Relaxed structures: TaC

In TaC, every Ta atom was replaced by Ti, Zr or Nb. Each began in the structure of TaC, and the atoms and the lattice relaxed within its symmetry.

TaC (Fm-3m), relaxed in PBEsol (VASP):
{"group": "Fm-3m", "cell": {"a": 4.443}, "sites": [["C", "4b", 0, 0, 0.5], ["Ta", "4a", 0, 0, 0]]}

TaC (Fm-3m), relaxed in PBE (CP2K):
{"group": "Fm-3m", "cell": {"a": 4.459}, "sites": [["C", "4b", 0, 0, 0.5], ["Ta", "4a", 0, 0, 0]]}

NbC (Fm-3m), relaxed in r2SCAN+rVV10 (VASP):
{"group": "Fm-3m", "cell": {"a": 4.501}, "sites": [["C", "4b", 0, 0, 0.5], ["Nb", "4a", 0, 0, 0]]}

ZrC (Fm-3m), held on the lattice of TaC, relaxed in PBEsol (VASP):
{"group": "Fm-3m", "cell": {"a": 4.443}, "sites": [["C", "4b", 0, 0, 0.5], ["Zr", "4a", 0, 0, 0]]}

ZrC (Fm-3m), held on the lattice of TaC, relaxed in PBE (CP2K):
{"group": "Fm-3m", "cell": {"a": 4.459}, "sites": [["C", "4b", 0, 0, 0.5], ["Zr", "4a", 0, 0, 0]]}
